Relaxed structures: BaCuSb

In BaCuSb, one Sb atom in 8 was replaced by Si, Sn or Te. All runs used one cell of 24 atoms, in which the atoms and the lattice relaxed.

BaCuSb (P63/mmc), relaxed in r2SCAN+rVV10:
{"group": "P6_3/mmc", "cell": {"a": 4.563, "c": 9.545}, "sites": [["Ba", "2a", 0, 0, 0], ["Cu", "2d", "1/3", "2/3", 0.75], ["Sb", "2c", "1/3", "2/3", 0.25]]}

BaCuSb (P63/mmc), relaxed in HSEsol:
{"group": "P6_3/mmc", "cell": {"a": 4.59, "c": 9.329}, "sites": [["Ba", "2a", 0, 0, 0], ["Cu", "2c", "1/3", "2/3", 0.25], ["Sb", "2d", "1/3", "2/3", 0.75]]}

BaCuSb (P63/mmc), relaxed in HSE06:
{"group": "P6_3/mmc", "cell": {"a": 4.637, "c": 9.492}, "sites": [["Ba", "2a", 0, 0, 0], ["Cu", "2d", "1/3", "2/3", 0.75], ["Sb", "2c", "1/3", "2/3", 0.25]]}

Si substituting for Sb in BaCuSb (P63/mmc), 1 in 8, relaxed in r2SCAN:
{"group": "P-6m2", "cell": {"a": 9.088, "c": 9.681}, "sites": [["Ba", "2h", "1/3", "2/3", 0.2533], ["Ba", "6n", 0.3283, 0.1642, 0.2553], ["Cu", "1a", 0, 0, 0], ["Cu", "1f", "2/3", "1/3", 0.5], ["Cu", "3j", 0.5004, 0.0008, 0], ["Cu", "3k", 0.1527, 0.3054, 0.5], ["Sb", "1e", "2/3", "1/3", 0], ["Sb", "3j", 0.167, 0.3341, 0], ["Sb", "3k", 0.0019, 0.501, 0.5], ["Si", "1b", 0, 0, 0.5]]}

Si substituting for Sb in BaCuSb (P63/mmc), 1 in 8, relaxed in PBEsol:
{"group": "P-6m2", "cell": {"a": 8.979, "c": 9.505}, "sites": [["Ba", "2h", "1/3", "2/3", 0.2526], ["Ba", "6n", 0.3283, 0.1642, 0.2555], ["Cu", "1a", 0, 0, 0], ["Cu", "1f", "2/3", "1/3", 0.5], ["Cu", "3j", 0.5004, 0.0008, 0], ["Cu", "3k", 0.1539, 0.3078, 0.5], ["Sb", "1e", "2/3", "1/3", 0], ["Sb", "3j", 0.1669, 0.3339, 0], ["Sb", "3k", 0.0026, 0.5013, 0.5], ["Si", "1b", 0, 0, 0.5]]}

Si substituting for Sb in BaCuSb (P63/mmc), 1 in 8, relaxed in r2SCAN+rVV10:
{"group": "P-6m2", "cell": {"a": 9.045, "c": 9.604}, "sites": [["Ba", "2h", "1/3", "2/3", 0.2532], ["Ba", "6n", 0.3283, 0.1642, 0.2552], ["Cu", "1a", 0, 0, 0], ["Cu", "1f", "2/3", "1/3", 0.5], ["Cu", "3j", 0.5005, 0.001, 0], ["Cu", "3k", 0.1532, 0.3065, 0.5], ["Sb", "1e", "2/3", "1/3", 0], ["Sb", "3j", 0.167, 0.334, 0], ["Sb", "3k", 0.0021, 0.5011, 0.5], ["Si", "1b", 0, 0, 0.5]]}

Si substituting for Sb in BaCuSb (P63/mmc), 1 in 8, relaxed in HSE06:
{"group": "P-6m2", "cell": {"a": 9.161, "c": 9.602}, "sites": [["Ba", "2h", "1/3", "2/3", 0.2512], ["Ba", "6n", 0.3284, 0.1642, 0.2524], ["Cu", "1a", 0, 0, 0], ["Cu", "1f", "2/3", "1/3", 0.5], ["Cu", "3j", 0.5004, 0.0008, 0], ["Cu", "3k", 0.1538, 0.3076, 0.5], ["Sb", "1e", "2/3", "1/3", 0], ["Sb", "3j", 0.1671, 0.3342, 0], ["Sb", "3k", 0.0017, 0.5008, 0.5], ["Si", "1b", 0, 0, 0.5]]}

Sn substituting for Sb in BaCuSb (P63/mmc), 1 in 8, spin-polarized, relaxed in r2SCAN:
{"group": "P-6m2", "cell": {"a": 9.166, "c": 9.688}, "sites": [["Ba", "2h", "1/3", "2/3", 0.2513], ["Ba", "6n", 0.3323, 0.1661, 0.2508], ["Cu", "1a", 0, 0, 0], ["Cu", "1f", "2/3", "1/3", 0.5], ["Cu", "3j", 0.0001, 0.5001, 0], ["Cu", "3k", 0.1653, 0.3306, 0.5], ["Sb", "1e", "2/3", "1/3", 0], ["Sb", "3j", 0.167, 0.3341, 0], ["Sb", "3k", 0.0004, 0.5002, 0.5], ["Sn", "1b", 0, 0, 0.5]]}

Sn substituting for Sb in BaCuSb (P63/mmc), 1 in 8, spin-polarized, relaxed in PBEsol:
{"group": "P-6m2", "cell": {"a": 9.058, "c": 9.509}, "sites": [["Ba", "2h", "1/3", "2/3", 0.2512], ["Ba", "6n", 0.3327, 0.1663, 0.2507], ["Cu", "1a", 0, 0, 0], ["Cu", "1f", "2/3", "1/3", 0.5], ["Cu", "3j", 0.0002, 0.5001, 0], ["Cu", "3k", 0.1658, 0.3316, 0.5], ["Sb", "1e", "2/3", "1/3", 0], ["Sb", "3j", 0.1669, 0.3339, 0], ["Sb", "3k", 0.0004, 0.5002, 0.5], ["Sn", "1b", 0, 0, 0.5]]}

Sn substituting for Sb in BaCuSb (P63/mmc), 1 in 8, spin-polarized, relaxed in r2SCAN+rVV10:
{"group": "P-6m2", "cell": {"a": 9.123, "c": 9.607}, "sites": [["Ba", "2h", "1/3", "2/3", 0.2514], ["Ba", "6n", 0.3324, 0.1662, 0.2508], ["Cu", "1a", 0, 0, 0], ["Cu", "1f", "2/3", "1/3", 0.5], ["Cu", "3j", 0.0001, 0.5001, 0], ["Cu", "3k", 0.1654, 0.3308, 0.5], ["Sb", "1e", "2/3", "1/3", 0], ["Sb", "3j", 0.167, 0.334, 0], ["Sb", "3k", 0.0004, 0.5002, 0.5], ["Sn", "1b", 0, 0, 0.5]]}

Te substituting for Sb in BaCuSb (P63/mmc), 1 in 8, relaxed in r2SCAN:
{"group": "P-6m2", "cell": {"a": 9.168, "c": 9.629}, "sites": [["Ba", "2h", "1/3", "2/3", 0.2463], ["Ba", "6n", 0.3355, 0.1677, 0.2467], ["Cu", "1a", 0, 0, 0], ["Cu", "1f", "2/3", "1/3", 0.5], ["Cu", "3j", 0.0003, 0.5001, 0], ["Cu", "3k", 0.1733, 0.3467, 0.5], ["Sb", "1e", "2/3", "1/3", 0], ["Sb", "3j", 0.166, 0.332, 0], ["Sb", "3k", 0.5013, 0.0025, 0.5], ["Te", "1b", 0, 0, 0.5]]}

Te substituting for Sb in BaCuSb (P63/mmc), 1 in 8, relaxed in PBEsol:
{"group": "P-6m2", "cell": {"a": 9.057, "c": 9.446}, "sites": [["Ba", "2h", "1/3", "2/3", 0.2465], ["Ba", "6n", 0.3355, 0.1678, 0.2469], ["Cu", "1a", 0, 0, 0], ["Cu", "1f", "2/3", "1/3", 0.5], ["Cu", "3j", 0.0004, 0.5002, 0], ["Cu", "3k", 0.1716, 0.3431, 0.5], ["Sb", "1e", "2/3", "1/3", 0], ["Sb", "3j", 0.166, 0.3321, 0], ["Sb", "3k", 0.5011, 0.0023, 0.5], ["Te", "1b", 0, 0, 0.5]]}

Te substituting for Sb in BaCuSb (P63/mmc), 1 in 8, relaxed in r2SCAN+rVV10:
{"group": "P-6m2", "cell": {"a": 9.124, "c": 9.546}, "sites": [["Ba", "2h", "1/3", "2/3", 0.2464], ["Ba", "6n", 0.3354, 0.1677, 0.2469], ["Cu", "1a", 0, 0, 0], ["Cu", "1f", "2/3", "1/3", 0.5], ["Cu", "3j", 0.0003, 0.5001, 0], ["Cu", "3k", 0.1726, 0.3453, 0.5], ["Sb", "1e", "2/3", "1/3", 0], ["Sb", "3j", 0.166, 0.3319, 0], ["Sb", "3k", 0.5011, 0.0023, 0.5], ["Te", "1b", 0, 0, 0.5]]}

Te substituting for Sb in BaCuSb (P63/mmc), 1 in 8, relaxed in HSE06:
{"group": "P-6m2", "cell": {"a": 9.216, "c": 9.615}, "sites": [["Ba", "2h", "1/3", "2/3", 0.2462], ["Ba", "6n", 0.3361, 0.1681, 0.2463], ["Cu", "1a", 0, 0, 0], ["Cu", "1f", "2/3", "1/3", 0.5], ["Cu", "3j", 0.0008, 0.5004, 0], ["Cu", "3k", 0.1732, 0.3465, 0.5], ["Sb", "1e", "2/3", "1/3", 0], ["Sb", "3j", 0.1663, 0.3326, 0], ["Sb", "3k", 0.5013, 0.0026, 0.5], ["Te", "1b", 0, 0, 0.5]]}
